Relaxed structures: CdZn4Se3Te2

Films of CdZn4Se3Te2 with (010) faces were cut to different thicknesses. Each has the bulk's composition, and bare surfaces. Indices refer to the conventional cell of the ordered crystal (Imm2). On the tetragonal axes of the simpler crystal in which Se and Te aren't told apart, (010) is of the type {100}. The in-plane lattice was held at the bulk's, and all atoms relaxed.

The (010) surface of CdZn4Se3Te2 (Imm2), 4.2 Å film, relaxed in PBEsol (VASP):
20
Lattice="4.1601 0 0 0 29.5214 0 0 0 15.0902" pbc="T T F"
Te 0 1.42 5.92
Te 0 24.852 6.197
Se 0 12.93 6.325
Se 0 7.15 6.393
Se 0 18.986 6.571
Cd 2.08 0.136 7.133
Zn 2.08 6.174 7.179
Zn 2.08 12 7.184
Zn 2.08 23.737 7.202
Zn 2.08 18.08 7.456
Zn 0 3.32 7.635
Zn 0 8.976 7.888
Zn 0 20.935 7.911
Zn 0 26.761 7.906
Cd 0 14.897 7.957
Se 2.08 4.226 8.519
Se 2.08 21.911 8.698
Se 2.08 27.691 8.765
Te 2.08 10.091 8.893
Te 2.08 16.181 9.17

The (010) surface of CdZn4Se3Te2 (Imm2), 6.3 Å film, relaxed in PBEsol (VASP):
30
Lattice="4.1601 0 0 0 29.5214 0 0 0 17.1803" pbc="T T F"
Te 0 1.721 6.222
Se 0 13.073 6.305
Te 0 25.005 6.264
Se 0 19.394 6.429
Se 0 7.209 6.451
Cd 2.08 0.131 6.931
Zn 2.08 11.991 6.898
Zn 2.08 18.275 6.944
Zn 2.08 6.117 7.014
Zn 2.08 23.723 6.992
Zn 0 2.879 8.59
Se 2.08 4.292 8.59
Zn 0 8.401 8.59
Te 2.08 10.025 8.59
Cd 0 14.394 8.59
Te 2.08 16.275 8.59
Zn 0 20.539 8.59
Se 2.08 21.93 8.59
Zn 0 26.251 8.59
Se 2.08 27.654 8.59
Cd 2.08 0.131 10.25
Zn 2.08 6.117 10.166
Zn 2.08 18.275 10.236
Zn 2.08 23.723 10.188
Zn 2.08 11.991 10.282
Se 0 7.209 10.73
Se 0 19.394 10.751
Se 0 13.073 10.875
Te 0 25.005 10.916
Te 0 1.721 10.958

The (010) surface of CdZn4Se3Te2 (Imm2), 8.4 Å film, relaxed in PBEsol (VASP):
40
Lattice="4.1601 0 0 0 29.5214 0 0 0 19.2705" pbc="T T F"
Se 0 13.176 5.996
Te 0 1.546 6.174
Se 0 7.128 6.187
Te 0 24.921 6.527
Se 0 19.573 6.586
Zn 2.08 12.125 6.654
Zn 2.08 6.125 6.91
Zn 2.08 18.458 7.113
Cd 2.08 0.126 7.217
Zn 2.08 23.729 7.419
Zn 0 8.552 8.141
Cd 0 14.555 8.212
Zn 0 2.972 8.337
Te 2.08 10.138 8.301
Se 2.08 4.348 8.525
Te 2.08 16.368 8.621
Zn 0 26.332 8.716
Zn 0 20.615 8.773
Se 2.08 27.699 8.902
Se 2.08 21.966 9.028
Se 0 7.206 10.242
Se 0 12.938 10.369
Zn 2.08 5.855 10.497
Te 0 1.608 10.649
Zn 2.08 11.572 10.555
Se 0 19.109 10.745
Zn 2.08 17.733 10.934
Te 0 24.899 10.97
Zn 2.08 23.312 11.129
Cd 2.08 29.316 11.059
Zn 0 8.968 11.852
Cd 0 14.887 12.053
Zn 0 3.697 12.158
Zn 0 20.885 12.361
Zn 0 26.886 12.617
Se 2.08 4.812 12.685
Te 2.08 10.16 12.743
Te 2.08 16.307 13.096
Se 2.08 21.889 13.084
Se 2.08 27.937 13.274
